Relaxed structures: Cu2HgGeS4

A uniaxial stress strained Cu2HgGeS4 along [110]. Positive strain is tensile. The atoms and the rest of the lattice relaxed, so that the only stress is the imposed one.

Cu2HgGeS4 (I-42m), +0.75% uniaxial strain along [110], relaxed in r2SCAN (VASP):
{"group": "Fmm2", "cell": {"a": 7.793, "b": 7.849, "c": 10.439}, "sites": [["Cu", "8b", 0.25, 0.25, 0.2496], ["Ge", "4a", 0, 0, 0.5], ["Hg", "4a", 0, 0, 0.9993], ["S", "8c", 0, 0.2244, 0.3651], ["S", "8d", 0.2249, 0, 0.6356]]}

Cu2HgGeS4 (I-42m), +0.75% uniaxial strain along [110], relaxed in PBEsol (VASP):
{"group": "Fmm2", "cell": {"a": 7.728, "b": 7.783, "c": 10.403}, "sites": [["Cu", "8b", 0.25, 0.25, 0.2495], ["Ge", "4a", 0, 0, 0.5], ["Hg", "4a", 0, 0, 0.9993], ["S", "8c", 0, 0.2266, 0.3637], ["S", "8d", 0.227, 0, 0.6371]]}

Cu2HgGeS4 (I-42m), +1.5% uniaxial strain along [110], relaxed in r2SCAN (VASP):
{"group": "Fmm2", "cell": {"a": 7.796, "b": 7.907, "c": 10.384}, "sites": [["Cu", "8b", 0.25, 0.25, 0.2491], ["Ge", "4a", 0, 0, 0.5], ["Hg", "4a", 0, 0, 0.9987], ["S", "8c", 0, 0.2241, 0.3654], ["S", "8d", 0.2249, 0, 0.6362]]}

Cu2HgGeS4 (I-42m), +1.5% uniaxial strain along [110], relaxed in PBEsol (VASP):
{"group": "Fmm2", "cell": {"a": 7.732, "b": 7.841, "c": 10.346}, "sites": [["Cu", "8b", 0.25, 0.25, 0.2491], ["Ge", "4a", 0, 0, 0.4999], ["Hg", "4a", 0, 0, 0.9988], ["S", "8c", 0, 0.2264, 0.3639], ["S", "8d", 0.227, 0, 0.6377]]}

Cu2HgGeS4 (I-42m), +2.25% uniaxial strain along [110], relaxed in r2SCAN (VASP):
{"group": "Fmm2", "cell": {"a": 7.799, "b": 7.966, "c": 10.329}, "sites": [["Cu", "8b", 0.25, 0.25, 0.2487], ["Ge", "4a", 0, 0, 0.4998], ["Hg", "4a", 0, 0, 0.9983], ["S", "8c", 0, 0.2239, 0.3655], ["S", "8d", 0.2249, 0, 0.6367]]}

Cu2HgGeS4 (I-42m), +2.25% uniaxial strain along [110], relaxed in PBEsol (VASP):
{"group": "Fmm2", "cell": {"a": 7.736, "b": 7.899, "c": 10.289}, "sites": [["Cu", "8b", 0.25, 0.25, 0.2487], ["Ge", "4a", 0, 0, 0.4998], ["Hg", "4a", 0, 0, 0.9983], ["S", "8c", 0, 0.2262, 0.3641], ["S", "8d", 0.2271, 0, 0.6382]]}

Cu2HgGeS4 (I-42m), +2.25% uniaxial strain along [110], other dimensions held, relaxed in r2SCAN (VASP):
{"group": "Fmm2", "cell": {"a": 7.791, "b": 7.966, "c": 10.493}, "sites": [["Cu", "8b", 0.25, 0.25, 0.2488], ["Ge", "4a", 0, 0, 0.4999], ["Hg", "4a", 0, 0, 0.9982], ["S", "8c", 0, 0.2237, 0.3661], ["S", "8d", 0.2249, 0, 0.6361]]}

Cu2HgGeS4 (I-42m), +2.25% uniaxial strain along [110], other dimensions held, relaxed in PBEsol (VASP):
{"group": "Fmm2", "cell": {"a": 7.725, "b": 7.899, "c": 10.458}, "sites": [["Cu", "8b", 0.25, 0.25, 0.2486], ["Ge", "4a", 0, 0, 0.4998], ["Hg", "4a", 0, 0, 0.9983], ["S", "8c", 0, 0.2262, 0.3646], ["S", "8d", 0.2271, 0, 0.6378]]}
